Relaxed structures from a DFT study of H on P's site in InP (F-43m); neutral, H relaxed off the site, like an interstitial beside a vacancy

They can include metastable forms, forms that only their symmetry keeps from distorting, and reference structures, such as a clean host or a free molecule. Many lattices were held, and may come from another functional.

A supercell with the defect (1 H, 32 In and 31 P atoms), relaxed in r2SCAN:
64
Lattice="0 11.8937 0 -11.8937 0 0 0 0 11.8937" pbc="T T T"
In -2.936 2.958 0.019
In -11.819 11.674 0.077
In -9.302 3.033 0.379
P -7.393 10.347 1.436
H -10.407 0.121 1.484
P -4.461 1.491 1.484
P -7.455 4.487 1.504
P -1.466 4.487 1.464
P -10.408 7.419 1.484
P -4.46 7.409 1.484
P -1.529 10.348 1.532
In -11.517 3.033 2.594
In -9 11.674 2.896
In -2.924 0.066 2.989
In -5.989 2.958 2.953
In -2.98 5.906 2.98
In -8.875 6.001 3.021
In -0.026 8.849 2.996
In -5.897 8.926 2.99
P -7.551 1.43 4.341
P -1.292 1.605 4.262
P -10.388 4.487 4.436
P -4.474 4.417 4.455
P -1.52 7.398 4.49
P -7.389 7.48 4.503
P -10.456 10.347 4.499
P -4.432 10.46 4.455
In -5.979 0.026 5.916
In -0.019 0.066 5.894
In -2.902 2.939 5.872
In -8.943 2.958 5.906
In -5.935 5.92 5.961
In -0.01 5.907 5.951
In -8.906 8.927 5.999
In -2.983 8.94 5.954
P -10.408 1.491 7.431
P -4.46 1.508 7.431
P -7.436 4.417 7.418
P -1.485 4.417 7.445
P -10.407 7.409 7.431
P -4.461 7.438 7.431
P -1.485 10.46 7.403
P -7.436 10.46 7.459
In -8.915 5.906 8.916
In -2.99 5.92 8.906
In -5.942 8.94 8.912
In -0.019 8.927 8.867
In -2.945 0.026 8.95
In -8.906 0.066 8.971
In -6.023 2.939 8.994
In -11.877 2.958 8.959
P -4.447 4.417 10.407
P -10.427 4.487 10.426
P -7.401 7.398 10.372
P -1.532 7.481 10.36
P -10.359 10.347 10.363
P -4.489 10.46 10.406
P -1.37 1.43 10.521
P -7.629 1.606 10.599
In -0.051 6.001 11.845
In -6.001 0.066 11.877
In -5.945 5.907 11.886
In -8.9 8.849 11.87
In -3.029 8.927 11.877

A supercell with the defect (1 H, 108 In and 107 P atoms), relaxed in r2SCAN:
216
Lattice="0 17.8406 0 -17.8406 0 0 0 0 17.8406" pbc="T T T"
In -5.939 0.011 0.007
In -8.93 2.971 0.008
In -2.924 2.974 0.023
In -5.933 5.927 -0.001
In -11.911 5.95 0.004
In -14.871 8.922 0.004
In -8.911 8.9 -0.002
In -8.937 14.895 0
In -17.756 17.619 0.085
In -15.26 3.039 0.393
P -13.346 16.282 1.443
H -16.354 0.129 1.487
P -10.428 1.489 1.487
P -4.439 1.489 1.486
P -13.408 4.496 1.501
P -7.434 4.454 1.487
P -1.459 4.496 1.473
P -16.354 7.438 1.487
P -10.408 7.43 1.49
P -4.46 7.43 1.483
P -13.371 10.405 1.486
P -7.434 10.398 1.487
P -1.496 10.405 1.487
P -16.354 13.353 1.487
P -10.393 13.369 1.479
P -4.475 13.369 1.494
P -1.521 16.282 1.531
P -7.434 16.366 1.487
In -17.448 3.039 2.581
In -14.952 17.619 2.889
In -8.928 0.011 2.966
In -2.914 0.053 2.988
In -11.943 2.974 2.95
In -5.937 2.971 2.966
In -8.934 5.927 2.974
In -14.827 6.008 3.014
In -2.956 5.95 2.97
In -17.836 8.922 2.969
In -11.868 8.94 2.978
In -5.956 8.9 2.975
In -14.86 11.877 2.98
In -8.897 11.902 2.978
In -2.993 11.872 2.979
In -11.871 14.835 2.985
In -0.023 14.791 2.996
In -5.931 14.895 2.974
P -1.263 1.59 4.236
P -13.518 1.44 4.322
P -16.34 4.496 4.433
P -4.437 4.451 4.445
P -4.427 16.387 4.448
P -7.431 1.489 4.453
P -10.435 4.437 4.452
P -7.436 7.407 4.463
P -1.488 7.447 4.461
P -13.348 7.485 4.492
P -16.354 10.405 4.469
P -10.381 10.418 4.47
P -4.48 10.393 4.469
P -1.515 13.339 4.488
P -13.373 13.364 4.468
P -7.422 13.407 4.462
P -16.398 16.282 4.494
P -10.415 16.361 4.453
In -2.846 2.958 5.819
In -11.967 0.008 5.873
In -5.925 0.017 5.94
In -0.014 0.053 5.888
In -14.89 2.974 5.897
In -8.934 2.964 5.936
In -5.936 5.92 5.946
In -17.837 5.95 5.929
In -2.975 14.88 5.949
In -11.89 5.944 5.95
In -14.863 8.94 5.973
In -8.909 8.908 5.952
In -2.981 8.916 5.955
In -11.878 11.89 5.963
In -5.95 11.903 5.95
In -0.005 11.872 5.967
In -14.856 14.835 5.97
In -8.918 14.888 5.951
P -16.353 1.489 7.413
P -10.451 1.47 7.39
P -4.391 1.518 7.364
P -13.388 4.437 7.406
P -7.436 4.44 7.429
P -1.472 4.451 7.411
P -16.35 7.43 7.433
P -10.399 7.423 7.441
P -4.463 7.418 7.437
P -7.431 10.408 7.436
P -16.361 13.369 7.448
P -10.4 13.396 7.441
P -4.462 13.393 7.436
P -13.388 16.361 7.425
P -7.424 16.378 7.429
P -1.474 16.387 7.4
P -13.37 10.418 7.459
P -1.495 10.393 7.453
In -14.874 0.011 8.913
In -8.934 0.014 8.906
In -2.966 0.017 8.899
In -17.833 2.971 8.911
In -11.904 2.964 8.907
In -5.918 2.957 8.892
In -14.866 5.927 8.907
In -8.915 5.929 8.926
In -2.972 5.92 8.909
In -11.888 8.908 8.931
In -5.946 8.914 8.92
In -0.002 8.9 8.929
In -14.863 11.902 8.944
In -8.917 11.897 8.923
In -2.977 11.903 8.924
In -11.889 14.888 8.923
In -5.949 14.883 8.922
In 0 14.895 8.904
P -13.387 1.489 10.409
P -7.434 1.494 10.407
P -1.48 1.489 10.405
P -10.412 4.44 10.405
P -4.455 4.44 10.409
P -16.354 4.454 10.407
P -13.377 7.407 10.405
P -7.434 7.426 10.407
P -1.49 7.407 10.409
P -16.354 10.398 10.407
P -10.404 10.408 10.409
P -4.463 10.408 10.405
P -13.379 13.407 10.419
P -7.434 13.391 10.407
P -1.489 13.407 10.395
P -16.354 16.366 10.407
P -10.411 16.378 10.416
P -4.456 16.378 10.398
In -17.833 0.011 11.901
In -11.901 0.017 11.916
In -5.933 0.014 11.908
In -14.875 2.971 11.904
In -8.949 2.957 11.922
In -2.963 2.964 11.907
In -11.895 5.92 11.905
In -5.952 5.929 11.889
In -0.001 5.927 11.908
In -14.866 8.9 11.885
In -8.921 8.914 11.894
In -2.979 8.908 11.883
In -11.89 11.903 11.891
In -5.95 11.897 11.891
In -0.005 11.902 11.87
In -14.867 14.895 11.91
In -8.918 14.883 11.892
In -2.978 14.888 11.891
P -16.355 1.489 13.401
P -10.476 1.518 13.45
P -4.417 1.47 13.424
P -7.431 4.44 13.385
P -1.479 4.437 13.408
P -13.395 4.451 13.403
P -16.357 7.43 13.381
P -10.404 7.418 13.377
P -4.468 7.423 13.373
P -13.372 10.393 13.361
P -7.436 10.408 13.378
P -1.497 10.418 13.355
P -16.346 13.369 13.366
P -10.405 13.393 13.378
P -4.467 13.396 13.373
P -13.393 16.387 13.414
P -7.443 16.378 13.385
P -1.48 16.361 13.389
In -0.004 8.94 14.841
In -14.862 11.872 14.847
In -0.012 14.835 14.845
In -8.942 0.017 14.875
In -2.9 0.008 14.941
In -14.853 0.053 14.926
In -17.817 2.974 14.917
In -5.933 2.964 14.878
In -8.931 5.92 14.869
In -2.977 5.944 14.864
In -14.871 5.95 14.885
In -11.886 8.916 14.859
In -5.958 8.908 14.862
In -8.917 11.903 14.864
In -2.989 11.89 14.851
In -11.892 14.88 14.866
In -5.949 14.888 14.863
In -12.021 2.958 14.995
P -1.519 7.485 16.322
P -16.354 10.405 16.344
P -10.387 10.393 16.345
P -4.486 10.418 16.344
P -13.352 13.339 16.326
P -1.495 13.364 16.346
P -16.31 16.282 16.32
P -7.436 1.489 16.361
P -4.432 4.437 16.362
P -16.368 4.496 16.381
P -10.43 4.451 16.369
P -13.379 7.447 16.353
P -7.431 7.407 16.351
P -7.445 13.407 16.352
P -10.441 16.387 16.366
P -4.452 16.361 16.361
P -1.349 1.44 16.492
P -13.604 1.59 16.578
In -11.953 0.053 17.826
In -0.04 6.008 17.8
In -2.999 8.94 17.836
In -11.874 11.872 17.835
In -5.97 11.902 17.836
In -0.007 11.877 17.834
In -14.844 14.791 17.818
In -2.996 14.835 17.829

A supercell with the defect (1 H, 32 In and 31 P atoms), relaxed in HSE06 with r2SCAN's correction to the forces for the k-mesh:
64
Lattice="0 11.8446 0 -11.8446 0 0 0 0 11.8446" pbc="T T T"
In -2.924 2.944 0.019
In -11.775 11.619 0.071
In -9.259 3.035 0.376
P -7.361 10.304 1.431
H -10.363 0.116 1.48
P -4.441 1.484 1.48
P -7.42 4.47 1.502
P -1.462 4.47 1.457
P -10.363 7.387 1.48
P -4.441 7.38 1.48
P -1.521 10.304 1.529
In -11.47 3.035 2.587
In -5.961 2.944 2.944
In -8.955 11.619 2.892
In -2.911 0.066 2.979
In -2.967 5.884 2.969
In -8.836 5.975 3.01
In -0.022 8.813 2.984
In -5.871 8.889 2.977
P -1.288 1.598 4.249
P -7.515 1.423 4.328
P -4.454 4.4 4.438
P -10.341 4.47 4.423
P -4.412 10.414 4.439
P -7.358 7.449 4.485
P -1.51 7.368 4.471
P -10.412 10.304 4.482
In -5.95 0.023 5.896
In -0.018 0.066 5.872
In -8.902 2.944 5.885
In -2.889 2.929 5.851
In -5.909 5.896 5.937
In -0.007 5.884 5.928
In -2.968 8.9 5.929
In -8.869 8.889 5.975
P -10.363 1.484 7.402
P -4.441 1.502 7.402
P -7.405 4.4 7.389
P -1.477 4.4 7.415
P -10.363 7.38 7.402
P -4.441 7.407 7.402
P -7.404 10.414 7.43
P -1.478 10.414 7.374
In -0.016 8.889 8.833
In -2.935 0.023 8.911
In -8.867 0.066 8.935
In -11.827 2.944 8.922
In -8.878 5.884 8.879
In -2.976 5.896 8.871
In -5.917 8.9 8.878
In -5.996 2.929 8.957
P -7.371 7.368 10.333
P -1.524 7.449 10.319
P -10.314 10.304 10.322
P -4.428 4.4 10.366
P -10.386 4.47 10.381
P -4.469 10.414 10.365
P -1.367 1.423 10.476
P -7.594 1.598 10.555
In -5.974 0.066 11.828
In -5.918 5.884 11.839
In -0.049 5.975 11.797
In -8.863 8.813 11.824
In -3.014 8.889 11.83

A supercell with the defect (1 H, 32 In and 31 P atoms), relaxed in PBEsol with r2SCAN's correction to the forces for the k-mesh:
64
Lattice="0 11.8636 0 -11.8636 0 0 0 0 11.8636" pbc="T T T"
In -2.928 2.95 0.02
In -11.788 11.655 0.077
In -9.286 3.009 0.388
P -7.371 10.324 1.434
H -10.38 0.144 1.482
P -4.448 1.486 1.482
P -7.44 4.468 1.499
P -1.456 4.468 1.465
P -10.38 7.396 1.482
P -4.448 7.387 1.482
P -1.524 10.324 1.53
In -11.478 3.009 2.58
In -5.972 2.95 2.948
In -8.975 11.655 2.89
In -2.912 0.07 2.986
In -2.969 5.889 2.974
In -8.851 5.981 3.015
In -0.021 8.829 2.987
In -5.879 8.904 2.983
P -1.281 1.612 4.247
P -7.527 1.427 4.335
P -4.461 4.405 4.446
P -10.363 4.468 4.422
P -4.417 10.434 4.445
P -1.512 7.38 4.478
P -7.369 7.461 4.493
P -10.428 10.324 4.49
In -5.961 0.024 5.905
In -0.02 0.07 5.878
In -8.917 2.95 5.894
In -2.892 2.93 5.857
In -5.918 5.904 5.948
In -0.008 5.889 5.935
In -2.973 8.915 5.939
In -8.882 8.904 5.986
P -10.38 1.486 7.414
P -4.448 1.507 7.414
P -7.416 4.405 7.401
P -1.48 4.405 7.427
P -10.38 7.387 7.414
P -4.448 7.42 7.414
P -7.416 10.434 7.444
P -1.479 10.434 7.383
In -0.018 8.904 8.845
In -2.939 0.024 8.927
In -11.846 2.95 8.938
In -8.891 5.889 8.897
In -2.982 5.904 8.884
In -5.927 8.915 8.893
In -8.879 0.07 8.953
In -6.008 2.93 8.974
P -7.383 7.38 10.349
P -1.527 7.461 10.335
P -10.331 10.324 10.337
P -4.435 4.405 10.382
P -10.396 4.468 10.406
P -4.479 10.434 10.382
P -1.369 1.427 10.493
P -7.615 1.612 10.581
In -5.987 0.07 11.845
In -0.049 5.981 11.817
In -8.879 8.829 11.844
In -3.02 8.904 11.848
In -5.931 5.889 11.857
